Relaxed structures: YAgOSe

In YAgOSe, every Se atom was replaced by S or Te. Each began in the structure of YAgOSe, and the atoms and the lattice relaxed within its symmetry.

YAgOSe (R-3m), relaxed in AM05 (VASP):
{"group": "R-3m", "cell": {"a": 3.957, "c": 32.068}, "sites": [["Ag", "6c", 0, 0, 0.1912], ["O", "6c", 0, 0, 0.3072], ["Se", "6c", 0, 0, 0.1016], ["Y", "6c", 0, 0, 0.3759]]}

YAgOSe (R-3m), relaxed in LDA (SIESTA):
{"group": "R-3m", "cell": {"a": 3.91, "c": 31.982}, "sites": [["Ag", "6c", 0, 0, 0.1909], ["O", "6c", 0, 0, 0.3071], ["Se", "6c", 0, 0, 0.1007], ["Y", "6c", 0, 0, 0.376]]}

YAgOS (R-3m), relaxed in PBEsol (our DFT code):
{"group": "R-3m", "cell": {"a": 3.878, "c": 30.976}, "sites": [["Ag", "6c", 0, 0, 0.1936], ["O", "6c", 0, 0, 0.3063], ["S", "6c", 0, 0, 0.1022], ["Y", "6c", 0, 0, 0.378]]}

YAgOS (R-3m), relaxed in AM05 (VASP):
{"group": "R-3m", "cell": {"a": 3.885, "c": 30.944}, "sites": [["Ag", "6c", 0, 0, 0.1936], ["O", "6c", 0, 0, 0.3063], ["S", "6c", 0, 0, 0.1024], ["Y", "6c", 0, 0, 0.3781]]}

YAgOS (R-3m), relaxed in LDA (SIESTA):
{"group": "R-3m", "cell": {"a": 3.849, "c": 30.671}, "sites": [["Ag", "6c", 0, 0, 0.1934], ["O", "6c", 0, 0, 0.3061], ["S", "6c", 0, 0, 0.1019], ["Y", "6c", 0, 0, 0.3783]]}

YAgOTe (R-3m), relaxed in PBEsol (our DFT code):
{"group": "R-3m", "cell": {"a": 4.068, "c": 33.794}, "sites": [["Ag", "6c", 0, 0, 0.1885], ["O", "6c", 0, 0, 0.3084], ["Te", "6c", 0, 0, 0.1015], ["Y", "6c", 0, 0, 0.3729]]}

YAgOTe (R-3m), relaxed in r2SCAN (our DFT code):
{"group": "R-3m", "cell": {"a": 4.117, "c": 34.196}, "sites": [["Ag", "6c", 0, 0, 0.1883], ["O", "6c", 0, 0, 0.3089], ["Te", "6c", 0, 0, 0.1011], ["Y", "6c", 0, 0, 0.3726]]}

YAgOTe (R-3m), relaxed in AM05 (VASP):
{"group": "R-3m", "cell": {"a": 4.079, "c": 33.76}, "sites": [["Ag", "6c", 0, 0, 0.1885], ["O", "6c", 0, 0, 0.3085], ["Te", "6c", 0, 0, 0.1017], ["Y", "6c", 0, 0, 0.3729]]}

YAgOS (R-3m), held on the lattice of YAgOSe, relaxed in HSE06 (our DFT code):
{"group": "R-3m", "cell": {"a": 3.99, "c": 32.452}, "sites": [["Ag", "6c", 0, 0, 0.1956], ["O", "6c", 0, 0, 0.3076], ["S", "6c", 0, 0, 0.1003], ["Y", "6c", 0, 0, 0.3762]]}

YAgOS (R-3m), held on the lattice of YAgOSe, relaxed in PBEsol (our DFT code):
{"group": "R-3m", "cell": {"a": 3.948, "c": 32.092}, "sites": [["Ag", "6c", 0, 0, 0.1941], ["O", "6c", 0, 0, 0.3071], ["S", "6c", 0, 0, 0.1015], ["Y", "6c", 0, 0, 0.3769]]}

YAgOS (R-3m), held on the lattice of YAgOSe, relaxed in r2SCAN (our DFT code):
{"group": "R-3m", "cell": {"a": 3.981, "c": 32.609}, "sites": [["Ag", "6c", 0, 0, 0.1939], ["O", "6c", 0, 0, 0.3075], ["S", "6c", 0, 0, 0.1004], ["Y", "6c", 0, 0, 0.3764]]}

YAgOS (R-3m), held on the lattice of YAgOSe, relaxed in AM05 (VASP):
{"group": "R-3m", "cell": {"a": 3.958, "c": 32.065}, "sites": [["Ag", "6c", 0, 0, 0.1942], ["O", "6c", 0, 0, 0.3072], ["S", "6c", 0, 0, 0.1017], ["Y", "6c", 0, 0, 0.377]]}
